Tetragonal AlTlBi2 from first principles

This crystal was modelled from InGaBi2 (I-42d) by replacing Ga by Tl, then replacing In by Al.

Structure relaxed by r2SCAN in our DFT code. Relaxed separately: PBEsol (our DFT code), the machine-learned potential SevenNet-0 and the hybrid HSEsol (our DFT code).

Computing times, on virtual CPUs of a shared Intel Xeon server
Method | k-points | One run
r2SCAN (our DFT code) | 7×7×7 | 3.4 min on 1 CPU
PBEsol (our DFT code) | 7×7×7 | 2.2 min on 1 CPU
r2SCAN+SOC (our DFT code) | 7×7×7 | 4.2 min on 2 CPUs
r2SCAN-L (VASP) | 7×7×7 | not given
HSEsol (our DFT code) | 6×6×6 | 2.4 min on 8 CPUs
HSE06 (our DFT code) | 6×6×6 | 3.2 min on 8 CPUs
SevenNet-0 | n/a | under 1 s on 1 CPU
One run is the wall time to compute the 8-atom cell from scratch, at fixed geometry with those k-points, plus any analysis of its bands, orbitals and charges, which differs between methods.

HSEsol tends to make a metal's bands too wide and its moments too large, so a GGA is often nearer to measurement. HSEsol is HSE06's screened hybrid on PBEsol in place of PBE. The density of states is a broadened average over interpolated bands, and can be 20% or more from the value at the Fermi level itself.

Property | r2SCAN | PBEsol | SevenNet-0 | HSEsol
Formation energy (eV/atom) | 0.090 | 0.176 | 0.121 | n/a
Volume per atom (Å³) | 36.42 | 35.89 | 38.58 | 34.93
Bulk modulus (GPa) | n/a | 36 | 29 | n/a
Density of states at E_F (states/eV per atom) | 0.08 | 0.11 | n/a | n/a
Shear modulus (GPa) | n/a | 14 | 8 | n/a
Debye temperature from elasticity (K) | n/a | 139 | 108 | n/a
Highest phonon at Γ (cm⁻¹) | 275 | 273 | 233 | n/a

It has no band gap in r2SCAN, and the states at the Fermi level are mainly Bi p.

At 0 K, r2SCAN finds no imaginary vibration at the zone centre. In r2SCAN it is unstable against its elements.

The crystal is tetragonal (I-42d). Its primitive cell in fractional coordinates:
a, b, c = 8.106, 8.106, 8.106 Å; α, β, γ = 131.64°, 131.64°, 70.79°
Tl 0.25 0.75 0.5
Tl 0.5 0.5 0
Al 0.75 0.25 0.5
Al 0 0 0
Bi 0.6533 0.625 0.5283
Bi 0.375 0.9033 0.0283
Bi 0.0967 0.125 0.4717
Bi 0.875 0.3467 0.9717